Relaxed structures: InGaN2

The amount of S in InGaN2 was varied, by putting it in place of one N atom (next to 3 Ga and 1 In) in cells of 32, 16 and 8 atoms. In each cell the atoms and the lattice relaxed.

InGaN2 (Pmn21), relaxed in PBE (VASP):
{"group": "Pmn2_1", "cell": {"a": 3.387, "b": 5.945, "c": 5.479}, "sites": [["Ga", "2a", 0, 0.4196, 0.0032], ["In", "2a", 0, 0.0935, 0.5023], ["N", "2a", 0, 0.1061, 0.1073], ["N", "2a", 0, 0.4401, 0.6372]]}

InGaN2 (Pmn21), relaxed in PBEsol (GPAW):
{"group": "Pmn2_1", "cell": {"a": 3.365, "b": 5.895, "c": 5.444}, "sites": [["Ga", "2a", 0, 0.4196, 0.003], ["In", "2a", 0, 0.0929, 0.502], ["N", "2a", 0, 0.102, 0.1096], ["N", "2a", 0, 0.4374, 0.6353]]}

InGaN2 (Pmn21), relaxed in SCAN (GPAW):
{"group": "Pmn2_1", "cell": {"a": 3.356, "b": 5.893, "c": 5.433}, "sites": [["Ga", "2a", 0, 0.4194, 0.0032], ["In", "2a", 0, 0.0934, 0.502], ["N", "2a", 0, 0.1029, 0.1089], ["N", "2a", 0, 0.4383, 0.636]]}

S substituting for N (next to 3 Ga and 1 In) in InGaN2 (Pmn21), 6.25% S, relaxed in PBE (VASP):
32
Lattice="0 6.0019 5.6044 0 -5.9795 5.5801 6.8788 -0.0112 -5.5922" pbc="T T T"
In 6.845 0.571 -2.82
N 5.163 -0.651 -2.209
N 6.837 -3.388 -2.076
N 6.865 2.623 -1.954
Ga 6.609 -3.599 -0.122
Ga 3.709 2.392 -0.11
In 5.19 -0.588 -0.028
In 1.72 -0.504 0.076
N 6.818 -5.384 0.582
N 3.501 0.607 0.595
N 6.851 0.655 0.616
N 5.126 -2.635 0.77
N 5.192 3.355 0.782
In 3.434 -5.471 2.777
Ga 1.72 -2.514 2.824
Ga 5.176 -2.508 2.797
In 3.473 0.582 2.772
Ga 5.143 3.483 2.81
Ga 1.72 3.498 3.165
N 1.72 -0.598 3.311
N 5.155 -0.639 3.384
N 3.481 -3.377 3.516
N 3.453 2.634 3.638
In 1.72 -0.27 5.444
In 5.129 -0.577 5.564
Ga 0.008 2.546 5.667
Ga 3.431 2.546 5.667
N 3.468 0.666 6.208
S 1.72 -2.608 6.365
N 1.72 3.381 6.392
In 0.005 0.531 8.381
N 1.72 -0.583 9.086

S substituting for N (next to 3 Ga and 1 In) in InGaN2 (Pmn21), 12.5% S, relaxed in PBE (VASP):
16
Lattice="-3.4922 -0.0145 -5.7138 3.4922 -0.0145 -5.7138 3.4922 -6.0401 -0.016" pbc="T T T"
N 3.474 -5.446 -10.819
N 1.746 -2.691 -10.645
In 3.464 -5.517 -8.625
Ga 1.746 -2.578 -8.545
N 1.746 -0.657 -8.071
N -1.746 -0.611 -7.864
N -0.016 -3.43 -7.765
N 3.508 -3.43 -7.765
In 1.746 -0.365 -5.918
Ga -0.206 -3.628 -5.791
Ga 3.698 -3.628 -5.791
In -1.746 -0.534 -5.672
N 3.51 -5.432 -5.105
S 1.746 -2.641 -4.89
In 3.521 -5.503 -2.911
Ga 1.746 -2.502 -2.513

S substituting for N (next to 3 Ga and 1 In) in InGaN2 (Pmn21), 25% S, relaxed in PBE (VASP):
8
Lattice="-3.5559 0 0 0 -0.0537 -5.9643 0 -6.2064 -0.0588" pbc="T T T"
N 0 -5.636 -5.37
S -1.778 -2.737 -5.111
In 0 -5.694 -3.126
Ga -1.778 -2.602 -2.591
N -1.778 -0.647 -2.361
N 0 -3.543 -2.147
Ga 0 -3.84 -0.215
In -1.778 -0.315 -0.188

S substituting for N (next to 3 Ga and 1 In) in InGaN2 (Pmn21), 25% S, relaxed in PBEsol (GPAW):
8
Lattice="-3.5211 0 0 0 -0.0346 -5.901 0 -6.1285 -0.0389" pbc="T T T"
N 0 -5.577 -5.262
S -1.761 -2.66 -5.047
In 0 -5.619 -3.066
Ga -1.761 -2.568 -2.58
N -1.761 -0.602 -2.321
N 0 -3.519 -2.153
Ga 0 -3.791 -0.202
In -1.761 -0.299 -0.179

S substituting for N (next to 3 Ga and 1 In) in InGaN2 (Pmn21), 25% S, relaxed in SCAN (GPAW):
8
Lattice="-3.52 0 0 0 -0.039 -5.9045 0 -6.1443 -0.0434" pbc="T T T"
N 0 -5.588 -5.293
S -1.76 -2.685 -5.047
In 0 -5.634 -3.08
Ga -1.76 -2.575 -2.569
N -1.76 -0.617 -2.332
N 0 -3.511 -2.134
Ga 0 -3.798 -0.197
In -1.76 -0.306 -0.188
